Relaxed structures: Ni3Ag3Al2

In Ni3Ag3Al2 at 20 GPa, every Ag atom was replaced by Pd or Au. Each began in the structure of Ni3Ag3Al2, and the atoms and the lattice relaxed at 20 GPa within its symmetry.

Ni3Pd3Al2 (R3m), at 20 GPa, relaxed in PBEsol:
{"group": "R3m", "cell": {"a": 4.04, "c": 19.902}, "sites": [["Al", "3a", 0, 0, 0.5016], ["Al", "3a", 0, 0, 0.9979], ["Ni", "3a", 0, 0, 0.3784], ["Ni", "3a", 0, 0, 0.7523], ["Ni", "3a", 0, 0, 0.8702], ["Pd", "3a", 0, 0, 0.1193], ["Pd", "3a", 0, 0, 0.2481], ["Pd", "3a", 0, 0, 0.6322]]}

Ni3Au3Al2 (R3m), at 20 GPa, relaxed in PBEsol:
{"group": "R3m", "cell": {"a": 4.121, "c": 20.559}, "sites": [["Al", "3a", 0, 0, 0.5003], ["Al", "3a", 0, 0, 0.9992], ["Au", "3a", 0, 0, 0.118], ["Au", "3a", 0, 0, 0.2468], ["Au", "3a", 0, 0, 0.6349], ["Ni", "3a", 0, 0, 0.3789], ["Ni", "3a", 0, 0, 0.7535], ["Ni", "3a", 0, 0, 0.8684]]}
